Relaxed structures: Au5Ag2Cu

One point defect at a time was put into Au5Ag2Cu: Cu vacancy; Cu interstitial. The perfect cell has 32 atoms. Its lattice was held, and the atoms relaxed.

A neutral Cu vacancy in Au5Ag2Cu (C2/m), 32-atom cell, relaxed in r2SCAN:
{"group": "C2/m", "cell": {"a": 11.441, "b": 11.441, "c": 8.669, "beta": 109.27}, "sites": [["Ag", "4i", 0.1248, 0.5, 0.5004], ["Ag", "4i", 0.1253, 0, 0.5008], ["Ag", "8j", 0.1244, 0.2502, 0.4974], ["Au", "4g", 0, 0.2481, 0], ["Au", "4i", 0.2478, 0, 0.0004], ["Au", "8j", 0.064, 0.1244, 0.7578], ["Au", "8j", 0.0649, 0.3749, 0.7592], ["Au", "8j", 0.1853, 0.1246, 0.2427], ["Au", "8j", 0.1855, 0.375, 0.2403], ["Cu", "2b", 0, 0.5, 0], ["Cu", "4e", 0.25, 0.25, 0]]}

A neutral Cu vacancy in Au5Ag2Cu (C2/m), 32-atom cell, relaxed in PBEsol:
{"group": "C2/m", "cell": {"a": 11.318, "b": 11.318, "c": 8.594, "beta": 109.22}, "sites": [["Ag", "4i", 0.1249, 0.5, 0.5004], ["Ag", "4i", 0.1253, 0, 0.5009], ["Ag", "8j", 0.1244, 0.2502, 0.4975], ["Au", "4g", 0, 0.2478, 0], ["Au", "4i", 0.2475, 0, 0.0004], ["Au", "8j", 0.0638, 0.1245, 0.7572], ["Au", "8j", 0.0647, 0.3749, 0.7585], ["Au", "8j", 0.1854, 0.1246, 0.2432], ["Au", "8j", 0.1856, 0.375, 0.2409], ["Cu", "2b", 0, 0.5, 0], ["Cu", "4e", 0.25, 0.25, 0]]}

A neutral Cu interstitial in Au5Ag2Cu (C2/m), 32-atom cell, relaxed in r2SCAN:
{"group": "C2/m", "cell": {"a": 11.441, "b": 11.441, "c": 8.669, "beta": 109.27}, "sites": [["Ag", "4i", 0.1203, 0, 0.4944], ["Ag", "4i", 0.1261, 0.5, 0.4892], ["Ag", "8j", 0.1201, 0.2448, 0.4809], ["Au", "4g", 0, 0.2781, 0], ["Au", "4i", 0.2262, 0.5, 0.9978], ["Au", "8j", 0.0649, 0.1209, 0.7762], ["Au", "8j", 0.0784, 0.3613, 0.7367], ["Au", "8j", 0.1757, 0.1209, 0.2247], ["Au", "8j", 0.2071, 0.3624, 0.2595], ["Cu", "2a", 0, 0, 0], ["Cu", "4e", 0.25, 0.25, 0], ["Cu", "4i", 0.0318, 0.5, 0.1376]]}

A neutral Cu interstitial in Au5Ag2Cu (C2/m), 32-atom cell, relaxed in PBEsol:
{"group": "C2/m", "cell": {"a": 11.318, "b": 11.318, "c": 8.594, "beta": 109.22}, "sites": [["Ag", "4i", 0.1201, 0, 0.4948], ["Ag", "4i", 0.1267, 0.5, 0.4898], ["Ag", "8j", 0.1203, 0.2446, 0.4816], ["Au", "4g", 0, 0.2766, 0], ["Au", "4i", 0.227, 0.5, 0.998], ["Au", "8j", 0.0648, 0.1211, 0.7749], ["Au", "8j", 0.0775, 0.3617, 0.7357], ["Au", "8j", 0.1765, 0.121, 0.2264], ["Au", "8j", 0.2067, 0.3625, 0.26], ["Cu", "2a", 0, 0, 0], ["Cu", "4e", 0.25, 0.25, 0], ["Cu", "4i", 0.0316, 0.5, 0.1369]]}
